Relaxed structures: NdPt2

In NdPt2, one Nd atom in 8 was replaced by Y or Gd. All runs used one cell of 24 atoms, in which the atoms and the lattice relaxed.

NdPt2 (Fd-3m), spin-polarized, relaxed in PBEsol (our DFT code):
{"group": "Fd-3m", "origin": 2, "cell": {"a": 7.661}, "sites": [["Nd", "8a", 0.125, 0.125, 0.125], ["Pt", "16d", 0, 0, 0.5]]}

NdPt2 (Fd-3m), spin-polarized, relaxed in r2SCAN (VASP):
{"group": "Fd-3m", "origin": 2, "cell": {"a": 7.764}, "sites": [["Nd", "8a", 0.125, 0.125, 0.125], ["Pt", "16d", 0, 0, 0.5]]}

NdPt2 (Fd-3m), spin-polarized, relaxed in HSE06 (our DFT code):
{"group": "Fd-3m", "origin": 2, "cell": {"a": 7.776}, "sites": [["Nd", "8a", 0.125, 0.125, 0.125], ["Pt", "16d", 0, 0, 0.5]]}

Gd substituting for Nd in NdPt2 (Fd-3m), 1 in 8, spin-polarized, relaxed in PBEsol (our DFT code):
{"group": "P-43m", "cell": {"a": 7.655}, "sites": [["Gd", "1b", 0.5, 0.5, 0.5], ["Nd", "3d", 0, 0, 0.5], ["Nd", "4e", 0.2483, 0.2483, 0.7517], ["Pt", "4e", 0.1252, 0.1252, 0.1252], ["Pt", "12i", 0.1261, 0.3756, 0.3756]]}
